Relaxed structures: Rh4Ni

In Rh4Ni, every Rh atom was replaced by Pd or Ir. Each began in the structure of Rh4Ni, and the atoms and the lattice relaxed within its symmetry.

Rh4Ni (Immm), relaxed in r2SCAN:
{"group": "Immm", "cell": {"a": 2.67, "b": 3.719, "c": 13.232}, "sites": [["Ni", "2a", 0, 0, 0], ["Rh", "4i", 0, 0, 0.1986], ["Rh", "4i", 0, 0, 0.4038]]}

Rh4Ni (Immm), relaxed in HSE06:
{"group": "Immm", "cell": {"a": 2.661, "b": 3.683, "c": 13.236}, "sites": [["Ni", "2a", 0, 0, 0], ["Rh", "4i", 0, 0, 0.1992], ["Rh", "4i", 0, 0, 0.4042]]}

Pd4Ni (Immm), spin-polarized, relaxed in PBEsol:
{"group": "Immm", "cell": {"a": 2.717, "b": 3.754, "c": 13.586}, "sites": [["Ni", "2a", 0, 0, 0], ["Pd", "4i", 0, 0, 0.1975], ["Pd", "4i", 0, 0, 0.4045]]}

Ir4Ni (Immm), relaxed in PBEsol:
{"group": "Immm", "cell": {"a": 2.69, "b": 3.751, "c": 13.278}, "sites": [["Ir", "4i", 0, 0, 0.1974], ["Ir", "4i", 0, 0, 0.4038], ["Ni", "2a", 0, 0, 0]]}

Ir4Ni (Immm), relaxed in HSE06:
{"group": "Immm", "cell": {"a": 2.686, "b": 3.731, "c": 13.332}, "sites": [["Ir", "4i", 0, 0, 0.1981], ["Ir", "4i", 0, 0, 0.4043], ["Ni", "2a", 0, 0, 0]]}

Pd4Ni (Immm), held on the lattice of Rh4Ni, spin-polarized, relaxed in r2SCAN:
{"group": "Immm", "cell": {"a": 2.67, "b": 3.719, "c": 13.232}, "sites": [["Ni", "2a", 0, 0, 0], ["Pd", "4i", 0, 0, 0.197], ["Pd", "4i", 0, 0, 0.404]]}

Pd4Ni (Immm), held on the lattice of Rh4Ni, spin-polarized, relaxed in PBEsol:
{"group": "Immm", "cell": {"a": 2.655, "b": 3.707, "c": 13.158}, "sites": [["Ni", "2a", 0, 0, 0], ["Pd", "4i", 0, 0, 0.1975], ["Pd", "4i", 0, 0, 0.4041]]}
